Relaxed structures: AgIn

The crystal structure of AgIn was changed from P4mm to Cmm2, CsCl type or CuPt type. The composition was held, and the atoms and the lattice relaxed within each structure's symmetry.

AgIn (P4mm), started as P4mm, unstable to distortion according to a learned potential, relaxed in r2SCAN (VASP):
{"group": "P4mm", "cell": {"a": 3.104, "c": 12.968}, "sites": [["Ag", "1a", 0, 0, 0.319], ["Ag", "1a", 0, 0, 0.9973], ["Ag", "1b", 0.5, 0.5, 0.8512], ["In", "1a", 0, 0, 0.6896], ["In", "1b", 0.5, 0.5, 0.1579], ["In", "1b", 0.5, 0.5, 0.485]]}

AgIn (P4mm), started as P4mm, unstable to distortion according to a learned potential, relaxed in PBEsol (VASP):
{"group": "P4mm", "cell": {"a": 3.078, "c": 12.743}, "sites": [["Ag", "1a", 0, 0, 0.3183], ["Ag", "1a", 0, 0, 0.9978], ["Ag", "1b", 0.5, 0.5, 0.8516], ["In", "1a", 0, 0, 0.6904], ["In", "1b", 0.5, 0.5, 0.1575], ["In", "1b", 0.5, 0.5, 0.4845]]}

AgIn (P4mm), started as Cmm2, unstable to distortion according to a learned potential, relaxed in r2SCAN (VASP):
{"group": "P4mm", "cell": {"a": 3.154, "c": 12.593}, "sites": [["Ag", "1a", 0, 0, 0.3167], ["Ag", "1a", 0, 0, 0.9982], ["Ag", "1b", 0.5, 0.5, 0.8528], ["In", "1a", 0, 0, 0.6923], ["In", "1b", 0.5, 0.5, 0.1568], ["In", "1b", 0.5, 0.5, 0.4832]]}

AgIn (P4mm), started as Cmm2, unstable to distortion according to a learned potential, relaxed in PBEsol (VASP):
{"group": "P4mm", "cell": {"a": 3.131, "c": 12.365}, "sites": [["Ag", "1a", 0, 0, 0.3158], ["Ag", "1a", 0, 0, 0.9986], ["Ag", "1b", 0.5, 0.5, 0.8534], ["In", "1a", 0, 0, 0.6935], ["In", "1b", 0.5, 0.5, 0.1562], ["In", "1b", 0.5, 0.5, 0.4825]]}

AgIn (Pm-3m), unstable to distortion according to a learned potential, relaxed in PBEsol (VASP):
{"group": "Pm-3m", "cell": {"a": 3.422}, "sites": [["Ag", "1a", 0, 0, 0], ["In", "1b", 0.5, 0.5, 0.5]]}
